Relaxed structures: Au4AgIn

In Au4AgIn, every Ag atom was replaced by Cu, Pd or Sn. Each began in the structure of Au4AgIn, and the atoms and the lattice relaxed within its symmetry.

Au4AgIn (C2/m), relaxed in SOGGA (VASP):
{"group": "C2/m", "cell": {"a": 5.007, "b": 8.755, "c": 5.014, "beta": 109.59}, "sites": [["Ag", "2a", 0, 0, 0], ["Au", "4g", 0, 0.3331, 0], ["Au", "4h", 0, 0.1652, 0.5], ["In", "2d", 0, 0.5, 0.5]]}

Au4AgIn (C2/m), relaxed in r2SCAN+SOC (our DFT code):
{"group": "C2/m", "cell": {"a": 5.031, "b": 8.953, "c": 5.015, "beta": 107.85}, "sites": [["Ag", "2a", 0, 0, 0], ["Au", "4g", 0, 0.3338, 0], ["Au", "4h", 0, 0.1654, 0.5], ["In", "2d", 0, 0.5, 0.5]]}

Au4AgIn (C2/m), relaxed in HSE06 (our DFT code):
{"group": "C2/m", "cell": {"a": 5.007, "b": 9.089, "c": 5.008, "beta": 107.01}, "sites": [["Ag", "2a", 0, 0, 0], ["Au", "4g", 0, 0.3344, 0], ["Au", "4h", 0, 0.166, 0.5], ["In", "2d", 0, 0.5, 0.5]]}

Au4AgIn (C2/m), relaxed in LDA (SIESTA):
{"group": "C2/m", "cell": {"a": 4.991, "b": 8.774, "c": 4.983, "beta": 108.57}, "sites": [["Ag", "2a", 0, 0, 0], ["Au", "4g", 0, 0.3323, 0], ["Au", "4h", 0, 0.1652, 0.5], ["In", "2d", 0, 0.5, 0.5]]}

Au4CuIn (C2/m), relaxed in PBEsol (our DFT code):
{"group": "C2/m", "cell": {"a": 4.869, "b": 8.97, "c": 4.807, "beta": 106.66}, "sites": [["Au", "4g", 0, 0.3352, 0], ["Au", "4h", 0, 0.1593, 0.5], ["Cu", "2a", 0, 0, 0], ["In", "2d", 0, 0.5, 0.5]]}

Au4CuIn (C2/m), relaxed in SOGGA (VASP):
{"group": "C2/m", "cell": {"a": 4.856, "b": 8.88, "c": 4.803, "beta": 107.04}, "sites": [["Au", "4g", 0, 0.3348, 0], ["Au", "4h", 0, 0.1599, 0.5], ["Cu", "2a", 0, 0, 0], ["In", "2d", 0, 0.5, 0.5]]}

Au4CuIn (C2/m), relaxed in r2SCAN+SOC (our DFT code):
{"group": "C2/m", "cell": {"a": 4.885, "b": 9.058, "c": 4.822, "beta": 106.35}, "sites": [["Au", "4g", 0, 0.3358, 0], ["Au", "4h", 0, 0.1589, 0.5], ["Cu", "2a", 0, 0, 0], ["In", "2d", 0, 0.5, 0.5]]}

Au4CuIn (C2/m), relaxed in HSE06 (our DFT code):
{"group": "C2/m", "cell": {"a": 4.82, "b": 9.226, "c": 4.83, "beta": 104.66}, "sites": [["Au", "4g", 0, 0.3374, 0], ["Au", "4h", 0, 0.16, 0.5], ["Cu", "2a", 0, 0, 0], ["In", "2d", 0, 0.5, 0.5]]}

Au4CuIn (C2/m), relaxed in LDA (SIESTA):
{"group": "C2/m", "cell": {"a": 4.723, "b": 9.118, "c": 4.686, "beta": 101.42}, "sites": [["Au", "4g", 0, 0.3355, 0], ["Au", "4h", 0, 0.1595, 0.5], ["Cu", "2a", 0, 0, 0], ["In", "2d", 0, 0.5, 0.5]]}

Au4PdIn (C2/m), relaxed in PBEsol (our DFT code):
{"group": "C2/m", "cell": {"a": 5.037, "b": 8.758, "c": 4.97, "beta": 110.8}, "sites": [["Au", "4g", 0, 0.3318, 0], ["Au", "4h", 0, 0.1644, 0.5], ["In", "2d", 0, 0.5, 0.5], ["Pd", "2a", 0, 0, 0]]}

Au4PdIn (C2/m), relaxed in SOGGA (VASP):
{"group": "C2/m", "cell": {"a": 5.009, "b": 8.699, "c": 4.95, "beta": 110.65}, "sites": [["Au", "4g", 0, 0.3318, 0], ["Au", "4h", 0, 0.1646, 0.5], ["In", "2d", 0, 0.5, 0.5], ["Pd", "2a", 0, 0, 0]]}

Au4PdIn (C2/m), relaxed in r2SCAN+SOC (our DFT code):
{"group": "C2/m", "cell": {"a": 5.071, "b": 8.832, "c": 4.997, "beta": 110.94}, "sites": [["Au", "4g", 0, 0.3322, 0], ["Au", "4h", 0, 0.1646, 0.5], ["In", "2d", 0, 0.5, 0.5], ["Pd", "2a", 0, 0, 0]]}

Au4PdIn (C2/m), relaxed in HSE06 (our DFT code):
{"group": "C2/m", "cell": {"a": 5.114, "b": 8.857, "c": 5.006, "beta": 111.32}, "sites": [["Au", "4g", 0, 0.3323, 0], ["Au", "4h", 0, 0.1649, 0.5], ["In", "2d", 0, 0.5, 0.5], ["Pd", "2a", 0, 0, 0]]}

Au4PdIn (C2/m), relaxed in LDA (SIESTA):
{"group": "C2/m", "cell": {"a": 5.011, "b": 8.688, "c": 4.954, "beta": 110.59}, "sites": [["Au", "4g", 0, 0.3312, 0], ["Au", "4h", 0, 0.1643, 0.5], ["In", "2d", 0, 0.5, 0.5], ["Pd", "2a", 0, 0, 0]]}

Au4SnIn (Cmmm), relaxed in PBEsol (our DFT code):
{"group": "Cmmm", "cell": {"a": 5.264, "b": 8.476, "c": 5.13}, "sites": [["Au", "4i", 0, 0.3335, 0], ["Au", "4j", 0, 0.1695, 0.5], ["In", "2c", 0, 0.5, 0.5], ["Sn", "2a", 0, 0, 0]]}

Au4SnIn (Cmmm), relaxed in SOGGA (VASP):
{"group": "Cmmm", "cell": {"a": 5.194, "b": 8.489, "c": 5.082}, "sites": [["Au", "4i", 0, 0.3333, 0], ["Au", "4j", 0, 0.1695, 0.5], ["In", "2c", 0, 0.5, 0.5], ["Sn", "2a", 0, 0, 0]]}

Au4SnIn (started in Cmmm), relaxed in r2SCAN+SOC (our DFT code):
{"group": "C2/m", "cell": {"a": 5.439, "b": 8.358, "c": 5.176, "beta": 90.01}, "sites": [["Au", "4g", 0, 0.3338, 0], ["Au", "4h", 0, 0.1689, 0.5], ["In", "2d", 0, 0.5, 0.5], ["Sn", "2a", 0, 0, 0]]}

Au4SnIn (Cmmm), relaxed in HSE06 (our DFT code):
{"group": "Cmmm", "cell": {"a": 5.416, "b": 8.487, "c": 5.15}, "sites": [["Au", "4i", 0, 0.3334, 0], ["Au", "4j", 0, 0.1689, 0.5], ["In", "2c", 0, 0.5, 0.5], ["Sn", "2a", 0, 0, 0]]}

Au4SnIn (started in Cmmm), relaxed in LDA (SIESTA) (doubtful: it relaxed to a cell whose proportions differ from the given one's by over 8%):
{"group": "C2/m", "cell": {"a": 5.113, "b": 8.636, "c": 5.048, "beta": 90.03}, "sites": [["Au", "4g", 0, 0.3333, 0], ["Au", "4h", 0, 0.1698, 0.5], ["In", "2d", 0, 0.5, 0.5], ["Sn", "2a", 0, 0, 0]]}

Au4CuIn (C2/m), held on the lattice of Au4AgIn, relaxed in r2SCAN (our DFT code):
{"group": "C2/m", "cell": {"a": 5.048, "b": 8.936, "c": 5.034, "beta": 107.29}, "sites": [["Au", "4g", 0, 0.334, 0], ["Au", "4h", 0, 0.1599, 0.5], ["Cu", "2a", 0, 0, 0], ["In", "2d", 0, 0.5, 0.5]]}

Au4CuIn (C2/m), held on the lattice of Au4AgIn, relaxed in PBEsol (our DFT code):
{"group": "C2/m", "cell": {"a": 5.025, "b": 8.822, "c": 5.03, "beta": 109.23}, "sites": [["Au", "4g", 0, 0.3329, 0], ["Au", "4h", 0, 0.1607, 0.5], ["Cu", "2a", 0, 0, 0], ["In", "2d", 0, 0.5, 0.5]]}

Au4CuIn (C2/m), held on the lattice of Au4AgIn, relaxed in SOGGA (VASP):
{"group": "C2/m", "cell": {"a": 5.006, "b": 8.757, "c": 5.012, "beta": 109.56}, "sites": [["Au", "4g", 0, 0.3326, 0], ["Au", "4h", 0, 0.1612, 0.5], ["Cu", "2a", 0, 0, 0], ["In", "2d", 0, 0.5, 0.5]]}

Au4CuIn (C2/m), held on the lattice of Au4AgIn, relaxed in r2SCAN+SOC (our DFT code):
{"group": "C2/m", "cell": {"a": 5.03, "b": 8.952, "c": 5.015, "beta": 107.83}, "sites": [["Au", "4g", 0, 0.334, 0], ["Au", "4h", 0, 0.1598, 0.5], ["Cu", "2a", 0, 0, 0], ["In", "2d", 0, 0.5, 0.5]]}

Au4CuIn (C2/m), held on the lattice of Au4AgIn, relaxed in HSE06 (our DFT code):
{"group": "C2/m", "cell": {"a": 5.007, "b": 9.092, "c": 5.007, "beta": 107.03}, "sites": [["Au", "4g", 0, 0.3357, 0], ["Au", "4h", 0, 0.1609, 0.5], ["Cu", "2a", 0, 0, 0], ["In", "2d", 0, 0.5, 0.5]]}

Au4CuIn (C2/m), held on the lattice of Au4AgIn, relaxed in LDA (SIESTA):
{"group": "C2/m", "cell": {"a": 4.983, "b": 8.787, "c": 4.971, "beta": 108.13}, "sites": [["Au", "4g", 0, 0.3321, 0], ["Au", "4h", 0, 0.1612, 0.5], ["Cu", "2a", 0, 0, 0], ["In", "2d", 0, 0.5, 0.5]]}
